Relaxed structures: Ba2LaTaO6

In Ba2LaTaO6, every Ba atom was replaced by Sr or Pb. Each began in the structure of Ba2LaTaO6, and the atoms and the lattice relaxed within its symmetry.

Ba2LaTaO6 (R-3), relaxed in BLYP (Quantum ESPRESSO):
{"group": "R-3", "cell": {"a": 6.261, "c": 15.118}, "sites": [["Ba", "6c", 0, 0, 0.2526], ["La", "3a", 0, 0, 0], ["O", "18f", 0.0336, 0.4576, 0.2442], ["Ta", "3b", 0, 0, 0.5]]}

Ba2LaTaO6 (R-3), relaxed in vdW-DF-C09 (SIESTA):
{"group": "R-3", "cell": {"a": 6.143, "c": 14.704}, "sites": [["Ba", "6c", 0, 0, 0.2525], ["La", "3a", 0, 0, 0], ["O", "18f", 0.0331, 0.4554, 0.2449], ["Ta", "3b", 0, 0, 0.5]]}

Sr2LaTaO6 (R-3), relaxed in HSE06 (VASP):
{"group": "R-3", "cell": {"a": 6.052, "c": 14.377}, "sites": [["La", "3a", 0, 0, 0], ["O", "18f", 0.0418, 0.4303, 0.2477], ["Sr", "6c", 0, 0, 0.2638], ["Ta", "3b", 0, 0, 0.5]]}

Sr2LaTaO6 (R-3), relaxed in BLYP (Quantum ESPRESSO):
{"group": "R-3", "cell": {"a": 6.153, "c": 14.681}, "sites": [["La", "3a", 0, 0, 0], ["O", "18f", 0.0424, 0.4285, 0.2477], ["Sr", "6c", 0, 0, 0.2649], ["Ta", "3b", 0, 0, 0.5]]}

Sr2LaTaO6 (R-3), relaxed in vdW-DF-C09 (SIESTA):
{"group": "R-3", "cell": {"a": 6.054, "c": 14.263}, "sites": [["La", "3a", 0, 0, 0], ["O", "18f", 0.0412, 0.428, 0.2482], ["Sr", "6c", 0, 0, 0.2624], ["Ta", "3b", 0, 0, 0.5]]}

Pb2LaTaO6 (R-3), unstable to distortion according to a learned potential, relaxed in BLYP (Quantum ESPRESSO):
{"group": "R-3", "cell": {"a": 6.284, "c": 14.496}, "sites": [["La", "3a", 0, 0, 0], ["O", "18f", 0.0502, 0.4418, 0.2512], ["Pb", "6c", 0, 0, 0.2733], ["Ta", "3b", 0, 0, 0.5]]}

Pb2LaTaO6 (R-3), unstable to distortion according to a learned potential, relaxed in vdW-DF-C09 (SIESTA):
{"group": "R-3", "cell": {"a": 6.165, "c": 14.048}, "sites": [["La", "3a", 0, 0, 0], ["O", "18f", 0.0487, 0.4373, 0.2516], ["Pb", "6c", 0, 0, 0.2666], ["Ta", "3b", 0, 0, 0.5]]}

Sr2LaTaO6 (R-3), held on the lattice of Ba2LaTaO6, relaxed in HSE06 (VASP):
{"group": "R-3", "cell": {"a": 6.137, "c": 14.786}, "sites": [["La", "3a", 0, 0, 0], ["O", "18f", 0.0439, 0.4351, 0.2475], ["Sr", "6c", 0, 0, 0.268], ["Ta", "3b", 0, 0, 0.5]]}

Sr2LaTaO6 (R-3), held on the lattice of Ba2LaTaO6, relaxed in PBEsol (VASP):
{"group": "R-3", "cell": {"a": 6.123, "c": 14.656}, "sites": [["La", "3a", 0, 0, 0], ["O", "18f", 0.0436, 0.4328, 0.2484], ["Sr", "6c", 0, 0, 0.2684], ["Ta", "3b", 0, 0, 0.5]]}

Sr2LaTaO6 (R-3), held on the lattice of Ba2LaTaO6, relaxed in r2SCAN (VASP):
{"group": "R-3", "cell": {"a": 6.155, "c": 14.808}, "sites": [["La", "3a", 0, 0, 0], ["O", "18f", 0.0436, 0.4347, 0.2476], ["Sr", "6c", 0, 0, 0.2669], ["Ta", "3b", 0, 0, 0.5]]}

Sr2LaTaO6 (R-3), held on the lattice of Ba2LaTaO6, relaxed in BLYP (Quantum ESPRESSO):
{"group": "R-3", "cell": {"a": 6.262, "c": 15.119}, "sites": [["La", "3a", 0, 0, 0], ["O", "18f", 0.0454, 0.4338, 0.2477], ["Sr", "6c", 0, 0, 0.2701], ["Ta", "3b", 0, 0, 0.5]]}

Sr2LaTaO6 (R-3), held on the lattice of Ba2LaTaO6, relaxed in vdW-DF-C09 (SIESTA):
{"group": "R-3", "cell": {"a": 6.143, "c": 14.702}, "sites": [["La", "3a", 0, 0, 0], ["O", "18f", 0.0431, 0.433, 0.2479], ["Sr", "6c", 0, 0, 0.2664], ["Ta", "3b", 0, 0, 0.5]]}
